Relaxed structures: GeSe

Biaxial strain was applied to a sheet of GeSe in its plane. Positive strain is tensile. Only the atoms relaxed in the strained cells.

A sheet of GeSe, relaxed in LDA (GPAW):
8
Lattice="10.0878 0 0 0 3.7169 0 0 0 16.3026" pbc="T T F"
Se 8.398 0 6.709
Se 1.69 1.858 6.709
Ge 6.141 0 7.975
Ge 3.947 1.858 7.975
Ge 1.097 0 8.328
Ge 8.991 1.858 8.328
Se 3.354 0 9.593
Se 6.734 1.858 9.593

A sheet of GeSe, +0.75% biaxial strain in its plane, relaxed in LDA (GPAW):
8
Lattice="10.1639 0 0 0 3.7446 0 0 0 16.3026" pbc="T T F"
Se 8.485 0 6.736
Se 1.679 1.872 6.736
Ge 6.193 0 7.951
Ge 3.971 1.872 7.951
Ge 1.111 0 8.352
Ge 9.053 1.872 8.352
Se 3.403 0 9.566
Se 6.761 1.872 9.566

A sheet of GeSe, +1.5% biaxial strain in its plane, relaxed in LDA (GPAW):
8
Lattice="10.2396 0 0 0 3.7725 0 0 0 16.3026" pbc="T T F"
Se 8.57 0 6.763
Se 1.67 1.886 6.763
Ge 6.246 0 7.927
Ge 3.994 1.886 7.927
Ge 1.126 0 8.376
Ge 9.113 1.886 8.376
Se 3.45 0 9.54
Se 6.79 1.886 9.54

A sheet of GeSe, +2.25% biaxial strain in its plane, relaxed in LDA (GPAW):
8
Lattice="10.3152 0 0 0 3.8004 0 0 0 16.3026" pbc="T T F"
Se 8.652 0 6.789
Se 1.663 1.9 6.789
Ge 6.3 0 7.905
Ge 4.016 1.9 7.905
Ge 1.142 0 8.398
Ge 9.173 1.9 8.398
Se 3.494 0 9.514
Se 6.821 1.9 9.514
